Crystal record: Tb3NiSi2Ge (Pnma)

The starting structure is that of Sc3RhSi3 (Pnma), with Sc replaced by Tb, Rh replaced by Ni, and the Si on one of its sites replaced by Ge.

VASP relaxed the atoms and the lattice in PBE, with PBE PAW potentials (Si, Ni_pv, Ge_d, Tb_3), a 520 eV cutoff, Gaussian smearing of 0.1 eV and 2×6×3 k-points along the computed cell's own vectors. The spins are collinear and spin–orbit coupling is left out, so no moment has an orbital part. An atom's moment is the part within a sphere round it, so the atoms' moments needn't add up to the cell's.

Computing times, on virtual CPUs of a shared Intel Xeon server
Method | k-points | Work | Runs | Total CPU time
PBE (VASP) | 2×6×3 | 1 cell of 28 atoms, relaxed | 4 | 6.6 h
A total includes any relaxation, mostly from another method's geometry, and further runs for band edges, spin states, other properties or references, whose cells and meshes can differ.

The 4f electrons of Tb are frozen in the core, as in Tb³⁺, so no computed moment includes theirs. By Hund's rules the free ion has 9 μB, from spin and orbit together, and a crystal's field can lower that. The PBE formation energy is against the pure elements, each relaxed by the same method, and has no fitted corrections. In a test on known compounds, such values lay typically 0.05 eV per atom from measured enthalpies, and over 0.18 in one case of ten. It doesn't show whether the crystal is stable against other compounds.

Net spin moment of the 28-atom cell, without the 4f electrons of Tb: PBE gives 0.00 μB
Formation energy: PBE gives −0.789 eV/atom
Volume: PBE gives 20.14 Å³ per atom

In PBE the state given has no atom with a moment of 0.1 μB or more, and no gap or one of under 0.1 eV. Its spins started with sizes of 1.5 μB on Ni. The crystal was first relaxed from a start with parallel spins, and two other patterns of signs were then tried at that geometry. Both ended with much the same moments as the first. An order that wasn't tried may lie lower. The relaxation kept the symmetry of the atoms and their starting spins. Any distortions of under 0.02 Å were then averaged out.

The crystal is orthorhombic (Pnma). Its 28-atom cell in extended XYZ format, in Å:
28
Lattice="12.5814 0 0 0 4.226 0 0 0 10.6072" pbc="T T T"
Si 4.057 1.057 5.399
Si 10.348 1.057 10.512
Si 8.524 3.17 5.209
Si 2.233 3.17 0.095
Si 4.245 1.057 7.928
Si 10.535 1.057 7.982
Si 8.337 3.17 2.679
Si 2.046 3.17 2.625
Ni 2.41 1.057 9.518
Ni 8.701 1.057 6.393
Ni 10.171 3.17 1.09
Ni 3.88 3.17 4.214
Ge 0.482 1.057 7.388
Ge 6.773 1.057 8.523
Ge 12.099 3.17 3.219
Ge 5.808 3.17 2.084
Tb 6.642 1.057 4.072
Tb 0.352 1.057 1.232
Tb 5.939 3.17 6.535
Tb 12.23 3.17 9.375
Tb 1.321 1.057 4.458
Tb 7.611 1.057 0.845
Tb 11.261 3.17 6.149
Tb 4.97 3.17 9.762
Tb 3.809 1.057 1.757
Tb 10.099 1.057 3.547
Tb 8.773 3.17 8.851
Tb 2.482 3.17 7.06

Spin moments in μB, without the 4f electrons of Tb, in the same order of atoms:
PBE: 0.00 0.00 0.00 0.00 0.00 0.00 0.00 0.00 0.00 0.00 0.00 0.00 0.00 0.00 0.00 0.00 0.00 0.00 0.00 0.00 0.00 0.00 0.00 0.00 0.00 0.00 0.00 0.00